Relaxed structures: CdS

Films of CdS with (11-20) faces were cut to different thicknesses. Each has the bulk's composition, and bare surfaces. The in-plane lattice was held at the bulk's, and all atoms relaxed.

CdS (R3m), relaxed in r2SCAN+D3(BJ):
{"group": "R3m", "cell": {"a": 4.14, "c": 30.33}, "sites": [["Cd", "3a", 0, 0, 0], ["Cd", "3a", 0, 0, 0.5556], ["Cd", "3a", 0, 0, 0.7779], ["S", "3a", 0, 0, 0.472], ["S", "3a", 0, 0, 0.6943], ["S", "3a", 0, 0, 0.9164]]}

The (11-20) surface of CdS (R3m), 4.1 Å film, relaxed in r2SCAN+D3(BJ):
12
Lattice="10.3868 -0.0017 0 -1.6492 6.9789 0 0 0 15.0612" pbc="T T F"
S 0.634 1.422 6.275
S 7.214 3.036 6.339
S 2.824 6.839 6.328
Cd 6.617 0.776 7.133
Cd 2.95 1.645 7.104
Cd 9.523 3.14 7.218
Cd 8.698 6.629 7.843
Cd 5.792 4.266 7.929
Cd 2.125 5.135 7.957
S 3.649 3.349 8.733
S 6.389 6.525 8.722
S -0.191 4.912 8.786

The (11-20) surface of CdS (R3m), 6.2 Å film, relaxed in r2SCAN+D3(BJ):
18
Lattice="10.3868 -0.0017 0 -1.6492 6.9789 0 0 0 17.1223" pbc="T T F"
S 0.528 1.249 6.341
S 7.119 3.159 6.359
S 2.792 6.676 6.358
Cd 6.57 0.815 6.82
Cd 2.904 1.563 6.837
Cd 9.527 3.193 6.871
Cd 0.043 0.081 8.561
S 3.658 3.251 8.561
Cd 6.158 3.978 8.561
S -0.157 4.924 8.561
Cd 2.388 5.472 8.561
S 6.279 6.538 8.561
Cd 6.57 0.815 10.302
Cd 2.904 1.563 10.286
Cd 9.527 3.193 10.251
S 0.528 1.249 10.781
S 7.119 3.159 10.763
S 2.792 6.676 10.765

The (11-20) surface of CdS (R3m), 8.2 Å film, relaxed in r2SCAN+D3(BJ):
24
Lattice="10.3868 -0.0017 0 -1.6492 6.9789 0 0 0 19.1835" pbc="T T F"
S 0.538 1.284 6.278
S 7.139 3.076 6.321
S 2.76 6.727 6.329
Cd 2.878 1.586 6.941
Cd 6.543 0.779 6.953
Cd 9.501 3.135 7.02
Cd 0.043 0.019 8.388
Cd 6.088 3.97 8.4
Cd 2.287 5.449 8.425
S 3.622 3.294 8.602
S 6.294 6.496 8.616
S -0.207 4.881 8.664
S 0.618 1.392 10.52
S 7.119 3.007 10.568
S 2.798 6.783 10.582
Cd 6.912 0.481 10.783
Cd 3.111 1.959 10.759
Cd -0.781 3.508 10.796
Cd 5.718 4.269 12.231
Cd 2.054 5.076 12.243
Cd 8.676 6.625 12.163
S 3.584 3.238 12.854
S -0.287 4.773 12.906
S 6.314 6.565 12.863

The (11-20) surface of CdS (R3m), 10.3 Å film, relaxed in r2SCAN+D3(BJ):
30
Lattice="10.3868 -0.0017 0 -1.6492 6.9789 0 0 0 21.2447" pbc="T T F"
S 0.509 1.246 6.312
S 7.097 3.088 6.338
S 2.744 6.692 6.333
Cd 6.524 0.773 6.892
Cd 2.863 1.559 6.895
Cd 9.477 3.129 6.95
Cd 0.032 0.044 8.482
S 3.616 3.288 8.539
Cd 6.097 3.937 8.479
Cd 2.297 5.458 8.477
S 6.287 6.472 8.538
S -0.205 4.899 8.559
Cd 6.878 0.46 10.622
S 0.576 1.36 10.622
Cd 3.058 1.954 10.622
S 7.14 2.994 10.622
Cd -0.75 3.536 10.622
S 2.767 6.778 10.622
S 3.616 3.288 12.705
S -0.205 4.899 12.685
S 6.287 6.472 12.706
Cd 0.032 0.044 12.763
Cd 6.097 3.937 12.765
Cd 2.297 5.458 12.768
Cd 2.863 1.559 14.35
Cd 9.477 3.129 14.295
Cd 6.524 0.773 14.353
S 0.509 1.246 14.933
S 7.097 3.088 14.906
S 2.744 6.692 14.912
